Relaxed structures: Sn2ZnO3

In Sn2ZnO3, every Sn atom was replaced by Ge or Pb. Each began in the structure of Sn2ZnO3, and the atoms and the lattice relaxed within its symmetry.

Sn2ZnO3 (P4mm), unstable to distortion according to a learned potential, relaxed in LDA (SIESTA):
{"group": "P4mm", "cell": {"a": 3.826, "c": 13.031}, "sites": [["O", "2c", 0, 0.5, 0.008], ["O", "2c", 0, 0.5, 0.3297], ["O", "2c", 0, 0.5, 0.6851], ["Sn", "1a", 0, 0, 0.4201], ["Sn", "1b", 0.5, 0.5, 0.2421], ["Sn", "1b", 0.5, 0.5, 0.599], ["Sn", "1b", 0.5, 0.5, 0.9207], ["Zn", "1a", 0, 0, 0.0484], ["Zn", "1a", 0, 0, 0.7243]]}

Ge2ZnO3 (P4mm), unstable to distortion according to a learned potential, relaxed in LDA (SIESTA):
{"group": "P4mm", "cell": {"a": 3.694, "c": 11.845}, "sites": [["Ge", "1a", 0, 0, 0.4189], ["Ge", "1b", 0.5, 0.5, 0.2485], ["Ge", "1b", 0.5, 0.5, 0.5962], ["Ge", "1b", 0.5, 0.5, 0.9223], ["O", "2c", 0, 0.5, 0.0043], ["O", "2c", 0, 0.5, 0.3305], ["O", "2c", 0, 0.5, 0.6777], ["Zn", "1a", 0, 0, 0.0585], ["Zn", "1a", 0, 0, 0.7306]]}

Pb2ZnO3 (P4mm), relaxed in LDA (SIESTA):
{"group": "P4mm", "cell": {"a": 3.962, "c": 12.41}, "sites": [["O", "2c", 0, 0.5, 0.0147], ["O", "2c", 0, 0.5, 0.3206], ["O", "2c", 0, 0.5, 0.7051], ["Pb", "1a", 0, 0, 0.4134], ["Pb", "1b", 0.5, 0.5, 0.2188], ["Pb", "1b", 0.5, 0.5, 0.6034], ["Pb", "1b", 0.5, 0.5, 0.9118], ["Zn", "1a", 0, 0, 0.0419], ["Zn", "1a", 0, 0, 0.7298]]}

Ge2ZnO3 (P4mm), held on the lattice of Sn2ZnO3, relaxed in rev-vdW-DF2 (VASP):
{"group": "P4mm", "cell": {"a": 3.874, "c": 14.049}, "sites": [["Ge", "1a", 0, 0, 0.4172], ["Ge", "1b", 0.5, 0.5, 0.281], ["Ge", "1b", 0.5, 0.5, 0.5962], ["Ge", "1b", 0.5, 0.5, 0.9378], ["O", "2c", 0, 0.5, 0.0045], ["O", "2c", 0, 0.5, 0.3479], ["O", "2c", 0, 0.5, 0.6625], ["Zn", "1a", 0, 0, 0.0407], ["Zn", "1a", 0, 0, 0.6976]]}

Ge2ZnO3 (P4mm), held on the lattice of Sn2ZnO3, relaxed in LDA (SIESTA):
{"group": "P4mm", "cell": {"a": 3.826, "c": 13.032}, "sites": [["Ge", "1a", 0, 0, 0.4099], ["Ge", "1b", 0.5, 0.5, 0.2619], ["Ge", "1b", 0.5, 0.5, 0.586], ["Ge", "1b", 0.5, 0.5, 0.9513], ["O", "2c", 0, 0.5, 0.0241], ["O", "2c", 0, 0.5, 0.3345], ["O", "2c", 0, 0.5, 0.6585], ["Zn", "1a", 0, 0, 0.0622], ["Zn", "1a", 0, 0, 0.6943]]}
